Relaxed structures from a DFT study of Fe on Si's site in Si (Fd-3m)

They can include metastable forms and reference structures, such as a clean host or a free molecule. Learned potentials proposed many of the starting structures, and made any amorphous part.

A periodic cell (FeSi53, charge -3, net moment 3 μB), relaxed in HSE06:
54
Lattice="8.1665 -8.1665 0 8.1665 0 8.1665 0 -8.1665 8.1665" pbc="T T T"
Si 7.707 -6.357 1.99
Si 4.762 -3.405 1.961
Si 1.82 -0.448 1.99
Si 8.876 -10.152 3.386
Si 6.174 -7.459 3.391
Si 3.422 -4.743 3.398
Si 4.781 -6.135 4.732
Si 2.029 -3.383 4.731
Si 7.497 -3.418 4.734
Si 4.749 -0.671 4.736
Si 7.473 -8.86 4.775
Si 10.223 -6.111 4.782
Si 8.903 -12.926 6.115
Si 11.583 -10.225 6.123
Si 8.845 -7.487 6.142
Si 3.409 -7.434 6.114
Si 6.108 -4.75 6.123
Si 6.12 -10.214 6.167
Si 7.491 -11.613 7.485
Si 10.219 -8.858 7.49
Si 4.722 -8.842 7.485
Si 2.069 -6.107 7.484
Si 7.475 -6.114 7.49
Si 12.97 -6.129 7.483
Si 4.763 -3.403 7.522
Si 10.202 -3.358 7.486
Si 7.493 -0.662 7.524
Fe 8.871 -15.628 8.657
Si 11.564 -12.939 8.826
Si 14.303 -10.194 8.814
Si 6.221 -13.032 8.906
Si 8.842 -10.225 8.854
Si 3.304 -10.109 8.908
Si 6.109 -7.491 8.854
Si 11.587 -7.485 8.856
Si 8.848 -4.745 8.856
Si 10.202 -11.597 10.214
Si 7.48 -8.853 10.213
Si 12.96 -8.848 10.213
Si 4.739 -6.13 10.215
Si 10.215 -6.118 10.209
Si 7.486 -3.369 10.211
Si 11.519 -15.679 11.563
Si 8.819 -12.987 11.559
Si 14.299 -12.935 11.57
Si 6.101 -10.233 11.561
Si 11.561 -10.203 11.57
Si 8.848 -7.485 11.585
Si 12.934 -11.566 12.933
Si 10.205 -8.85 12.954
Si 7.484 -6.126 12.954
Si 14.288 -15.712 14.292
Si 11.577 -12.918 14.331
Si 8.783 -10.207 14.294

A periodic cell (FeSi53, charge -2, net moment 2 μB), relaxed in HSE06:
54
Lattice="8.1665 -8.1665 0 8.1665 0 8.1665 0 -8.1665 8.1665" pbc="T T T"
Si 7.67 -6.327 1.843
Si 1.841 -0.492 1.843
Si 4.765 -3.401 2.001
Si 8.887 -10.151 3.338
Si 6.181 -7.446 3.34
Si 3.415 -4.75 3.404
Si 7.481 -8.853 4.72
Si 4.786 -6.138 4.731
Si 10.212 -6.121 4.723
Si 2.026 -3.383 4.734
Si 7.508 -3.411 4.745
Si 4.751 -0.66 4.742
Si 6.138 -10.195 6.132
Si 11.567 -10.206 6.111
Si 8.844 -7.487 6.1
Si 6.128 -4.765 6.11
Si 8.909 -12.932 6.165
Si 3.409 -7.423 6.161
Si 7.492 -11.58 7.478
Si 4.754 -8.842 7.478
Si 10.203 -8.843 7.478
Si 7.49 -6.128 7.479
Si 12.937 -6.126 7.481
Si 4.763 -3.404 7.466
Si 10.207 -3.394 7.481
Si 2.119 -6.06 7.613
Si 7.441 -0.712 7.686
Fe 8.864 -15.633 8.55
Si 6.178 -12.983 8.859
Si 11.633 -12.868 8.874
Si 14.226 -10.272 8.872
Si 3.349 -10.154 8.86
Si 8.848 -10.211 8.86
Si 6.123 -7.486 8.859
Si 11.572 -7.491 8.861
Si 8.843 -4.76 8.861
Si 10.209 -11.57 10.232
Si 12.929 -8.854 10.234
Si 7.491 -8.842 10.226
Si 4.764 -6.124 10.231
Si 10.204 -6.129 10.223
Si 7.478 -3.404 10.233
Si 11.509 -15.694 11.507
Si 8.805 -12.991 11.507
Si 14.305 -12.951 11.61
Si 6.113 -10.22 11.576
Si 11.549 -10.194 11.61
Si 8.848 -7.485 11.621
Si 12.93 -11.569 12.946
Si 10.202 -8.84 13.004
Si 7.491 -6.133 13.003
Si 11.555 -12.944 14.297
Si 14.3 -15.71 14.353
Si 8.79 -10.19 14.357

A periodic cell (FeSi53, charge -2, net moment 4 μB), relaxed in HSE06:
54
Lattice="8.1665 -8.1665 0 8.1665 0 8.1665 0 -8.1665 8.1665" pbc="T T T"
Si 7.482 -6.109 2.028
Si 4.764 -3.404 2.028
Si 2.054 -0.696 2.034
Si 8.89 -10.211 3.405
Si 6.134 -7.445 3.399
Si 3.408 -4.764 3.417
Si 7.495 -8.842 4.728
Si 10.204 -6.124 4.731
Si 4.758 -6.144 4.769
Si 2.027 -3.417 4.773
Si 7.499 -3.391 4.77
Si 4.769 -0.663 4.768
Si 8.88 -12.948 6.139
Si 6.135 -10.195 6.114
Si 11.579 -10.219 6.124
Si 3.388 -7.454 6.135
Si 8.848 -7.484 6.116
Si 6.114 -4.755 6.123
Si 7.487 -11.579 7.465
Si 4.75 -8.847 7.467
Si 10.213 -8.847 7.477
Si 2 -6.171 7.507
Si 7.483 -6.121 7.478
Si 12.944 -6.119 7.467
Si 4.763 -3.404 7.507
Si 10.21 -3.389 7.466
Si 7.522 -0.638 7.492
Si 11.545 -12.951 8.805
Si 8.845 -10.214 8.846
Si 14.315 -10.186 8.802
Si 6.115 -7.488 8.846
Si 11.581 -7.482 8.845
Si 8.85 -4.755 8.846
Fe 8.843 -15.665 8.919
Si 6.125 -12.926 8.859
Si 3.406 -10.211 8.86
Si 10.207 -11.589 10.199
Si 7.485 -8.846 10.207
Si 12.962 -8.84 10.196
Si 4.738 -6.126 10.197
Si 10.211 -6.124 10.206
Si 7.491 -3.376 10.198
Si 14.294 -12.932 11.548
Si 11.571 -10.199 11.548
Si 11.565 -15.687 11.568
Si 8.809 -12.926 11.57
Si 6.119 -10.209 11.581
Si 8.847 -7.485 11.583
Si 12.933 -11.564 12.912
Si 10.218 -8.853 12.935
Si 7.479 -6.114 12.935
Si 14.301 -15.678 14.297
Si 11.564 -12.934 14.279
Si 8.817 -10.194 14.298

A periodic cell (FeSi53, net moment 4 μB), relaxed in HSE06:
54
Lattice="8.1665 -8.1665 0 8.1665 0 8.1665 0 -8.1665 8.1665" pbc="T T T"
Si 7.513 -6.134 2.023
Si 2.033 -0.653 2.024
Si 4.772 -3.392 2.058
Si 8.846 -10.201 3.409
Si 6.13 -7.483 3.41
Si 3.408 -4.758 3.417
Si 7.495 -8.836 4.765
Si 4.763 -6.117 4.781
Si 10.216 -6.117 4.77
Si 2.049 -3.403 4.781
Si 7.496 -3.387 4.781
Si 4.778 -0.671 4.779
Si 6.133 -10.197 6.125
Si 11.577 -10.2 6.136
Si 8.854 -7.478 6.136
Si 6.132 -4.756 6.135
Si 8.853 -12.944 6.157
Si 3.388 -7.477 6.156
Si 7.499 -11.551 7.481
Si 4.779 -8.832 7.481
Si 10.218 -8.837 7.491
Si 7.494 -6.114 7.491
Si 12.933 -6.122 7.481
Si 4.771 -3.395 7.488
Si 10.212 -3.402 7.481
Si 1.974 -6.193 7.567
Si 7.561 -0.604 7.559
Si 6.135 -12.922 8.826
Si 11.56 -12.937 8.829
Si 3.409 -10.198 8.825
Si 14.312 -10.188 8.832
Fe 8.848 -15.652 8.939
Si 8.858 -10.2 8.859
Si 6.133 -7.475 8.86
Si 11.579 -7.478 8.861
Si 8.854 -4.754 8.861
Si 10.229 -11.564 10.202
Si 7.496 -8.837 10.214
Si 12.948 -8.844 10.203
Si 4.766 -6.105 10.2
Si 10.214 -6.118 10.216
Si 7.487 -3.387 10.203
Si 11.579 -15.63 11.574
Si 8.872 -12.921 11.572
Si 14.299 -12.921 11.569
Si 6.137 -10.197 11.586
Si 11.581 -10.198 11.57
Si 8.854 -7.478 11.586
Si 12.94 -11.56 12.925
Si 10.225 -8.839 12.932
Si 7.492 -6.108 12.934
Si 14.322 -15.638 14.316
Si 11.58 -12.922 14.293
Si 8.865 -10.176 14.317

A periodic cell (FeSi53, net moment 4 μB), relaxed in HSE06:
54
Lattice="8.1665 -8.1665 0 8.1665 0 8.1665 0 -8.1665 8.1665" pbc="T T T"
Si 4.766 -3.4 2.029
Si 7.428 -6.105 2.08
Si 2.069 -0.729 2.077
Si 8.834 -10.223 3.404
Si 6.099 -7.497 3.407
Si 3.405 -4.761 3.395
Si 7.488 -8.84 4.749
Si 10.204 -6.132 4.744
Si 4.76 -6.122 4.76
Si 2.042 -3.407 4.759
Si 7.486 -3.392 4.762
Si 4.774 -0.679 4.762
Si 8.872 -12.932 6.134
Si 6.132 -10.207 6.113
Si 11.572 -10.208 6.118
Si 3.406 -7.457 6.133
Si 8.848 -7.486 6.122
Si 6.124 -4.76 6.12
Si 7.502 -11.56 7.468
Si 4.778 -8.832 7.462
Si 10.211 -8.848 7.475
Si 2.073 -6.101 7.495
Si 7.485 -6.123 7.473
Si 12.914 -6.131 7.468
Si 4.767 -3.397 7.478
Si 10.202 -3.414 7.472
Si 7.46 -0.7 7.521
Si 6.128 -12.934 8.802
Si 11.586 -12.919 8.82
Si 3.403 -10.2 8.801
Si 8.851 -10.205 8.849
Si 14.276 -10.221 8.84
Si 6.127 -7.481 8.847
Si 11.564 -7.488 8.849
Si 8.844 -4.767 8.848
Fe 8.859 -15.636 8.877
Si 10.223 -11.569 10.188
Si 12.918 -8.859 10.199
Si 7.491 -8.841 10.2
Si 4.77 -6.111 10.193
Si 10.206 -6.125 10.203
Si 7.475 -3.409 10.198
Si 11.581 -15.644 11.559
Si 8.858 -12.924 11.557
Si 14.3 -12.941 11.581
Si 6.128 -10.204 11.561
Si 11.554 -10.204 11.58
Si 8.848 -7.486 11.576
Si 12.929 -11.57 12.919
Si 10.209 -8.832 12.946
Si 7.498 -6.128 12.945
Si 14.3 -15.658 14.308
Si 11.559 -12.936 14.275
Si 8.846 -10.195 14.31

A periodic cell (FeSi53, charge -1, net moment 3 μB), relaxed in HSE06:
54
Lattice="8.1665 -8.1665 0 8.1665 0 8.1665 0 -8.1665 8.1665" pbc="T T T"
Si 4.763 -3.402 2.018
Si 7.519 -6.132 2.113
Si 2.012 -0.669 2.116
Si 8.842 -10.221 3.427
Si 6.131 -7.487 3.416
Si 3.406 -4.765 3.397
Si 7.481 -8.854 4.778
Si 4.763 -6.136 4.754
Si 10.218 -6.112 4.781
Si 2.037 -3.411 4.759
Si 7.49 -3.396 4.755
Si 4.764 -0.67 4.753
Si 8.88 -12.939 6.114
Si 6.117 -10.213 6.145
Si 11.577 -10.215 6.12
Si 3.39 -7.451 6.115
Si 8.848 -7.484 6.134
Si 6.116 -4.758 6.119
Si 7.508 -11.58 7.471
Si 4.744 -8.826 7.471
Si 10.217 -8.849 7.48
Si 2.029 -6.134 7.474
Si 7.48 -6.119 7.48
Si 12.952 -6.142 7.472
Si 4.764 -3.403 7.499
Si 10.189 -3.387 7.471
Si 7.495 -0.674 7.463
Si 6.168 -12.966 8.836
Si 11.553 -12.943 8.798
Si 3.36 -10.169 8.837
Si 8.852 -10.211 8.849
Si 14.308 -10.195 8.798
Si 6.114 -7.481 8.848
Si 11.582 -7.489 8.848
Si 8.844 -4.758 8.849
Fe 8.841 -15.661 8.856
Si 10.221 -11.581 10.191
Si 12.959 -8.851 10.19
Si 7.486 -8.843 10.196
Si 4.741 -6.116 10.191
Si 10.21 -6.127 10.196
Si 7.479 -3.385 10.191
Si 11.565 -15.645 11.583
Si 8.858 -12.917 11.591
Si 14.29 -12.931 11.556
Si 6.121 -10.207 11.561
Si 11.575 -10.202 11.555
Si 8.847 -7.485 11.569
Si 12.933 -11.566 12.921
Si 10.213 -8.847 12.924
Si 7.485 -6.12 12.924
Si 14.301 -15.682 14.276
Si 11.581 -12.92 14.312
Si 8.818 -10.202 14.274

A periodic cell (FeSi53, net moment 4 μB), relaxed in DD-RSH-CAM:
54
Lattice="8.1665 -8.1665 0 8.1665 0 8.1665 0 -8.1665 8.1665" pbc="T T T"
Si 4.764 -3.402 2.029
Si 7.442 -6.082 2.167
Si 2.089 -0.719 2.168
Si 8.825 -10.229 3.422
Si 6.1 -7.508 3.424
Si 3.401 -4.765 3.394
Si 7.484 -8.848 4.778
Si 4.753 -6.13 4.761
Si 10.214 -6.12 4.781
Si 2.035 -3.413 4.761
Si 7.492 -3.392 4.761
Si 4.774 -0.675 4.761
Si 8.865 -12.939 6.113
Si 6.121 -10.211 6.136
Si 11.575 -10.215 6.113
Si 3.395 -7.466 6.111
Si 8.848 -7.485 6.134
Si 6.118 -4.757 6.113
Si 7.507 -11.573 7.468
Si 10.216 -8.853 7.474
Si 4.76 -8.824 7.468
Si 2.065 -6.106 7.46
Si 7.481 -6.115 7.474
Si 12.936 -6.143 7.468
Si 4.763 -3.403 7.488
Si 10.19 -3.395 7.47
Si 7.46 -0.701 7.456
Si 6.152 -12.956 8.811
Si 11.572 -12.929 8.809
Si 3.378 -10.179 8.812
Si 8.849 -10.206 8.843
Si 14.288 -10.21 8.809
Si 6.128 -7.484 8.843
Si 11.568 -7.486 8.843
Si 8.846 -4.763 8.844
Fe 8.842 -15.658 8.88
Si 10.22 -11.572 10.183
Si 12.935 -8.854 10.183
Si 7.49 -8.844 10.198
Si 4.763 -6.114 10.183
Si 10.206 -6.126 10.198
Si 7.478 -3.395 10.183
Si 11.595 -15.626 11.59
Si 8.874 -12.908 11.588
Si 14.291 -12.926 11.557
Si 6.127 -10.206 11.559
Si 11.572 -10.209 11.557
Si 8.847 -7.485 11.569
Si 12.933 -11.567 12.922
Si 10.213 -8.847 12.919
Si 7.485 -6.12 12.92
Si 14.297 -15.668 14.274
Si 11.576 -12.922 14.302
Si 8.833 -10.199 14.276

A periodic cell (FeSi53, charge -1, net moment 3 μB), relaxed in DD-RSH-CAM:
54
Lattice="8.1665 -8.1665 0 8.1665 0 8.1665 0 -8.1665 8.1665" pbc="T T T"
Si 4.763 -3.403 2.04
Si 7.464 -6.122 2.062
Si 2.052 -0.695 2.064
Si 8.856 -10.214 3.403
Si 6.116 -7.48 3.406
Si 3.39 -4.774 3.393
Si 7.486 -8.849 4.743
Si 10.207 -6.125 4.745
Si 4.761 -6.118 4.756
Si 2.048 -3.407 4.76
Si 7.481 -3.393 4.763
Si 4.77 -0.686 4.76
Si 8.889 -12.938 6.131
Si 6.13 -10.205 6.127
Si 11.558 -10.197 6.131
Si 8.844 -7.487 6.11
Si 3.401 -7.444 6.127
Si 6.136 -4.775 6.13
Si 7.503 -11.578 7.466
Si 4.758 -8.831 7.465
Si 10.196 -8.833 7.486
Si 2.077 -6.101 7.503
Si 7.501 -6.134 7.487
Si 12.93 -6.128 7.473
Si 4.763 -3.405 7.463
Si 10.204 -3.4 7.473
Si 7.444 -0.71 7.509
Fe 8.846 -15.652 8.84
Si 6.129 -12.93 8.835
Si 11.586 -12.915 8.816
Si 3.403 -10.202 8.834
Si 8.846 -10.212 8.848
Si 14.268 -10.229 8.823
Si 6.122 -7.486 8.847
Si 11.577 -7.49 8.85
Si 8.844 -4.754 8.852
Si 10.215 -11.577 10.191
Si 12.938 -8.856 10.201
Si 7.503 -8.829 10.199
Si 4.759 -6.116 10.192
Si 10.197 -6.136 10.193
Si 7.477 -3.392 10.2
Si 11.576 -15.654 11.565
Si 8.841 -12.928 11.563
Si 14.289 -12.93 11.571
Si 6.137 -10.196 11.557
Si 11.567 -10.212 11.57
Si 8.852 -7.481 11.593
Si 12.935 -11.563 12.925
Si 10.219 -8.845 12.943
Si 7.488 -6.115 12.943
Si 14.295 -15.669 14.299
Si 11.569 -12.928 14.282
Si 8.83 -10.198 14.304

A periodic cell (FeSi53, charge -2, net moment 4 μB), relaxed in DD-RSH-CAM:
54
Lattice="8.1665 -8.1665 0 8.1665 0 8.1665 0 -8.1665 8.1665" pbc="T T T"
Si 4.763 -3.403 2.01
Si 7.485 -6.127 2.151
Si 2.046 -0.674 2.152
Si 8.842 -10.216 3.432
Si 6.111 -7.494 3.435
Si 3.4 -4.765 3.392
Si 7.494 -3.395 4.747
Si 4.772 -0.672 4.748
Si 7.483 -8.85 4.781
Si 4.755 -6.132 4.751
Si 10.215 -6.117 4.784
Si 2.034 -3.411 4.75
Si 8.878 -12.935 6.11
Si 11.576 -10.214 6.121
Si 3.399 -7.456 6.109
Si 6.119 -4.757 6.121
Si 6.121 -10.213 6.153
Si 8.848 -7.484 6.151
Si 2.075 -6.097 7.432
Si 7.451 -0.709 7.422
Si 7.506 -11.588 7.473
Si 10.217 -8.854 7.481
Si 4.747 -8.825 7.473
Si 7.48 -6.114 7.481
Si 12.949 -6.142 7.473
Si 4.764 -3.402 7.488
Si 10.191 -3.38 7.474
Fe 8.842 -15.658 8.825
Si 6.166 -12.972 8.849
Si 11.566 -12.935 8.801
Si 3.364 -10.164 8.85
Si 14.296 -10.201 8.8
Si 8.855 -10.22 8.854
Si 6.116 -7.478 8.854
Si 11.581 -7.492 8.854
Si 8.841 -4.748 8.854
Si 10.221 -11.591 10.187
Si 12.953 -8.856 10.187
Si 7.489 -8.845 10.185
Si 4.746 -6.112 10.188
Si 10.206 -6.126 10.183
Si 7.477 -3.375 10.187
Si 11.584 -15.639 11.603
Si 8.858 -12.921 11.599
Si 14.29 -12.922 11.56
Si 6.125 -10.208 11.557
Si 11.574 -10.211 11.56
Si 8.847 -7.485 11.565
Si 12.932 -11.567 12.924
Si 10.211 -8.848 12.913
Si 7.486 -6.121 12.913
Si 14.291 -15.679 14.27
Si 11.577 -12.921 14.321
Si 8.819 -10.206 14.272

A periodic cell (FeSi53, charge -4, net moment 4 μB), relaxed in DD-RSH-CAM:
54
Lattice="8.1665 -8.1665 0 8.1665 0 8.1665 0 -8.1665 8.1665" pbc="T T T"
Si 7.589 -6.24 1.957
Si 4.759 -3.406 1.997
Si 1.927 -0.578 1.958
Si 8.87 -10.186 3.373
Si 6.147 -7.46 3.373
Si 3.399 -4.768 3.396
Si 7.48 -8.85 4.728
Si 4.768 -6.148 4.73
Si 10.202 -6.131 4.734
Si 2.018 -3.399 4.728
Si 7.497 -3.418 4.733
Si 4.747 -0.67 4.732
Si 8.89 -12.927 6.135
Si 6.128 -10.205 6.128
Si 11.564 -10.22 6.124
Si 8.84 -7.493 6.127
Si 3.407 -7.442 6.135
Si 6.113 -4.768 6.124
Si 7.488 -11.584 7.472
Si 10.201 -8.852 7.465
Si 4.749 -8.844 7.472
Si 7.48 -6.132 7.464
Si 12.933 -6.144 7.469
Si 2.126 -6.044 7.492
Si 4.754 -3.412 7.47
Si 10.188 -3.401 7.469
Si 7.404 -0.757 7.524
Fe 8.852 -15.648 8.631
Si 6.156 -12.979 8.868
Si 11.604 -12.896 8.861
Si 14.239 -10.259 8.858
Si 3.353 -10.176 8.866
Si 8.85 -10.216 8.858
Si 6.117 -7.483 8.859
Si 11.562 -7.502 8.859
Si 8.83 -4.771 8.859
Si 10.206 -11.578 10.203
Si 12.926 -8.858 10.202
Si 7.486 -8.847 10.19
Si 4.754 -6.129 10.203
Si 10.192 -6.141 10.193
Si 7.473 -3.408 10.202
Si 11.532 -15.688 11.547
Si 8.812 -12.966 11.546
Si 14.294 -12.95 11.591
Si 6.117 -10.217 11.569
Si 11.551 -10.204 11.59
Si 8.837 -7.495 11.598
Si 12.922 -11.577 12.918
Si 10.195 -8.847 12.954
Si 7.483 -6.139 12.954
Si 14.279 -15.714 14.308
Si 11.553 -12.947 14.3
Si 8.786 -10.217 14.309

A periodic cell (FeSi53, charge -3, net moment 3 μB), relaxed in DD-RSH-CAM:
54
Lattice="8.1665 -8.1665 0 8.1665 0 8.1665 0 -8.1665 8.1665" pbc="T T T"
Si 4.764 -3.402 2.008
Si 7.462 -6.12 2.137
Si 2.073 -0.683 2.143
Si 8.848 -10.212 3.427
Si 6.106 -7.485 3.435
Si 3.401 -4.763 3.398
Si 2.038 -3.404 4.749
Si 7.489 -3.401 4.747
Si 7.483 -8.849 4.77
Si 4.759 -6.128 4.753
Si 10.221 -6.117 4.772
Si 4.772 -0.68 4.754
Si 8.882 -12.938 6.102
Si 11.568 -10.211 6.117
Si 8.849 -7.483 6.138
Si 3.403 -7.446 6.107
Si 6.121 -4.764 6.118
Si 6.123 -10.215 6.151
Si 2.069 -6.107 7.444
Si 7.455 -0.7 7.443
Si 7.514 -11.583 7.468
Si 10.219 -8.854 7.481
Si 4.759 -8.822 7.469
Si 7.48 -6.117 7.481
Si 12.942 -6.143 7.47
Si 4.764 -3.401 7.487
Si 10.185 -3.382 7.475
Fe 8.848 -15.657 8.841
Si 6.15 -12.956 8.829
Si 11.568 -12.94 8.806
Si 3.379 -10.176 8.831
Si 14.293 -10.197 8.808
Si 11.576 -7.49 8.849
Si 8.854 -10.218 8.851
Si 6.116 -7.478 8.852
Si 8.837 -4.754 8.852
Si 10.216 -11.591 10.195
Si 7.489 -8.847 10.188
Si 12.947 -8.847 10.198
Si 4.75 -6.119 10.201
Si 10.206 -6.126 10.191
Si 7.487 -3.375 10.194
Si 11.589 -15.65 11.604
Si 8.852 -12.929 11.59
Si 14.294 -12.924 11.558
Si 6.124 -10.208 11.565
Si 11.569 -10.21 11.559
Si 8.844 -7.485 11.575
Si 12.934 -11.569 12.919
Si 10.217 -8.846 12.926
Si 7.479 -6.122 12.927
Si 14.287 -15.691 14.27
Si 11.572 -12.915 14.324
Si 8.81 -10.201 14.268

A periodic cell (FeSi53, charge -2, net moment 4 μB), relaxed in DD-RSH-CAM:
54
Lattice="8.1665 -8.1665 0 8.1665 0 8.1665 0 -8.1665 8.1665" pbc="T T T"
Si 7.59 -6.228 1.955
Si 4.763 -3.404 2.004
Si 1.939 -0.575 1.955
Si 8.888 -10.171 3.373
Si 6.162 -7.442 3.375
Si 3.408 -4.757 3.404
Si 7.486 -8.847 4.732
Si 4.776 -6.139 4.744
Si 10.21 -6.124 4.739
Si 2.026 -3.389 4.745
Si 7.502 -3.41 4.75
Si 4.755 -0.665 4.749
Si 8.896 -12.923 6.136
Si 6.137 -10.195 6.136
Si 11.57 -10.21 6.128
Si 8.844 -7.487 6.115
Si 3.413 -7.436 6.135
Si 6.123 -4.764 6.128
Si 7.491 -11.583 7.481
Si 4.748 -8.842 7.482
Si 10.204 -8.842 7.486
Si 7.49 -6.129 7.487
Si 12.944 -6.127 7.485
Si 2.128 -6.043 7.493
Si 4.763 -3.405 7.497
Si 10.206 -3.389 7.484
Si 7.422 -0.738 7.526
Fe 8.863 -15.636 8.636
Si 14.26 -10.238 8.849
Si 6.162 -12.966 8.876
Si 11.6 -12.9 8.854
Si 3.366 -10.172 8.877
Si 8.847 -10.214 8.858
Si 6.118 -7.487 8.857
Si 11.577 -7.49 8.858
Si 8.844 -4.756 8.859
Si 10.206 -11.58 10.222
Si 7.491 -8.842 10.217
Si 12.946 -8.846 10.221
Si 4.752 -6.128 10.221
Si 10.204 -6.13 10.213
Si 7.484 -3.389 10.221
Si 11.534 -15.693 11.546
Si 8.808 -12.967 11.545
Si 14.297 -12.938 11.586
Si 6.116 -10.217 11.571
Si 11.563 -10.2 11.586
Si 8.848 -7.485 11.604
Si 12.932 -11.567 12.943
Si 10.209 -8.848 12.971
Si 7.484 -6.126 12.97
Si 14.285 -15.701 14.313
Si 11.56 -12.939 14.303
Si 8.798 -10.211 14.314

A periodic cell (FeSi53, charge -2, net moment 4 μB), relaxed in DD-RSH-CAM:
54
Lattice="8.1665 -8.1665 0 8.1665 0 8.1665 0 -8.1665 8.1665" pbc="T T T"
Si 4.764 -3.403 2.018
Si 7.454 -6.07 2.062
Si 2.082 -0.73 2.067
Si 8.882 -10.215 3.407
Si 6.135 -7.452 3.394
Si 3.412 -4.761 3.423
Si 7.495 -8.841 4.732
Si 10.204 -6.123 4.734
Si 4.762 -6.159 4.767
Si 2.016 -3.414 4.773
Si 7.51 -3.394 4.771
Si 4.765 -0.647 4.766
Si 8.883 -12.944 6.138
Si 6.135 -10.201 6.114
Si 11.581 -10.219 6.122
Si 3.391 -7.455 6.137
Si 8.849 -7.484 6.118
Si 6.11 -4.754 6.122
Si 7.489 -11.581 7.471
Si 4.753 -8.849 7.469
Si 10.214 -8.849 7.476
Si 2.036 -6.135 7.477
Si 7.482 -6.121 7.475
Si 12.944 -6.119 7.469
Si 4.762 -3.404 7.513
Si 10.207 -3.386 7.471
Si 7.484 -0.676 7.463
Si 11.551 -12.946 8.802
Si 8.845 -10.211 8.847
Si 14.308 -10.194 8.8
Si 6.115 -7.486 8.846
Si 11.579 -7.481 8.844
Si 8.851 -4.759 8.845
Fe 8.842 -15.665 8.911
Si 6.119 -12.921 8.866
Si 3.411 -10.215 8.867
Si 10.209 -11.588 10.193
Si 7.48 -8.848 10.207
Si 12.959 -8.842 10.19
Si 4.74 -6.123 10.194
Si 10.215 -6.121 10.207
Si 7.492 -3.378 10.191
Si 14.301 -12.934 11.547
Si 11.566 -10.196 11.547
Si 11.564 -15.679 11.564
Si 8.817 -12.92 11.573
Si 6.116 -10.211 11.588
Si 8.847 -7.485 11.578
Si 12.933 -11.566 12.905
Si 10.213 -8.849 12.937
Si 7.484 -6.118 12.937
Si 14.3 -15.679 14.298
Si 11.563 -12.93 14.283
Si 8.813 -10.196 14.298

A periodic cell (FeSi53, net moment 4 μB), relaxed in DD-RSH-CAM:
54
Lattice="8.1665 -8.1665 0 8.1665 0 8.1665 0 -8.1665 8.1665" pbc="T T T"
Si 4.771 -3.395 2.049
Si 7.471 -6.03 2.086
Si 2.069 -0.757 2.086
Si 8.836 -10.244 3.426
Si 6.135 -7.471 3.397
Si 3.41 -4.762 3.412
Si 10.21 -6.124 4.75
Si 7.505 -8.827 4.752
Si 4.765 -6.12 4.779
Si 2.043 -3.424 4.793
Si 7.498 -3.363 4.789
Si 4.781 -0.669 4.775
Si 6.14 -10.186 6.111
Si 11.579 -10.204 6.124
Si 8.857 -7.476 6.132
Si 6.133 -4.75 6.125
Si 8.861 -12.954 6.159
Si 3.39 -7.452 6.159
Si 7.511 -11.539 7.466
Si 4.781 -8.826 7.471
Si 10.221 -8.84 7.484
Si 7.491 -6.115 7.484
Si 12.93 -6.122 7.476
Si 4.769 -3.397 7.486
Si 10.209 -3.413 7.471
Si 1.999 -6.155 7.569
Si 7.533 -0.644 7.56
Si 6.135 -12.906 8.798
Si 11.57 -12.921 8.818
Si 3.414 -10.208 8.801
Si 14.302 -10.208 8.818
Si 8.857 -10.192 8.859
Si 6.133 -7.478 8.856
Si 11.578 -7.477 8.855
Si 8.853 -4.76 8.856
Fe 8.84 -15.654 9.029
Si 10.244 -11.544 10.197
Si 7.5 -8.83 10.214
Si 12.952 -8.842 10.191
Si 4.763 -6.11 10.192
Si 10.214 -6.119 10.211
Si 7.473 -3.406 10.199
Si 11.576 -15.646 11.559
Si 8.88 -12.877 11.587
Si 14.292 -12.935 11.576
Si 6.133 -10.193 11.572
Si 11.588 -10.182 11.576
Si 8.858 -7.476 11.59
Si 12.94 -11.559 12.926
Si 10.227 -8.831 12.946
Si 7.488 -6.121 12.944
Si 14.317 -15.659 14.323
Si 11.572 -12.934 14.278
Si 8.858 -10.172 14.324

A periodic cell (FeSi53, net moment 4 μB), relaxed in DD-RSH-CAM:
54
Lattice="8.1665 -8.1665 0 8.1665 0 8.1665 0 -8.1665 8.1665" pbc="T T T"
Si 4.767 -3.4 2.033
Si 7.414 -6.061 2.101
Si 2.104 -0.754 2.102
Si 8.831 -10.222 3.398
Si 6.11 -7.499 3.395
Si 3.407 -4.761 3.406
Si 7.488 -8.842 4.747
Si 10.207 -6.127 4.746
Si 4.766 -6.136 4.755
Si 2.031 -3.404 4.757
Si 7.496 -3.398 4.758
Si 4.767 -0.667 4.757
Si 8.873 -12.929 6.137
Si 6.131 -10.204 6.116
Si 11.572 -10.208 6.111
Si 3.407 -7.455 6.137
Si 8.848 -7.486 6.117
Si 6.123 -4.76 6.113
Si 7.5 -11.559 7.47
Si 4.776 -8.833 7.467
Si 10.211 -8.848 7.469
Si 2.117 -6.052 7.48
Si 7.485 -6.122 7.467
Si 12.92 -6.132 7.471
Si 4.762 -3.403 7.474
Si 10.2 -3.411 7.474
Si 7.399 -0.764 7.487
Fe 8.849 -15.65 8.825
Si 6.118 -12.921 8.812
Si 11.598 -12.903 8.833
Si 3.414 -10.213 8.812
Si 8.85 -10.199 8.848
Si 14.255 -10.243 8.846
Si 6.133 -7.482 8.846
Si 11.56 -7.486 8.847
Si 8.845 -4.772 8.846
Si 10.224 -11.557 10.191
Si 12.916 -8.857 10.195
Si 7.49 -8.841 10.207
Si 4.777 -6.11 10.192
Si 10.208 -6.124 10.209
Si 7.476 -3.416 10.195
Si 11.58 -15.636 11.555
Si 8.866 -12.919 11.557
Si 14.306 -12.945 11.586
Si 6.126 -10.205 11.571
Si 11.554 -10.194 11.586
Si 8.849 -7.485 11.582
Si 12.93 -11.569 12.919
Si 10.204 -8.829 12.955
Si 7.501 -6.132 12.955
Si 14.294 -15.666 14.307
Si 11.562 -12.935 14.283
Si 8.837 -10.202 14.306
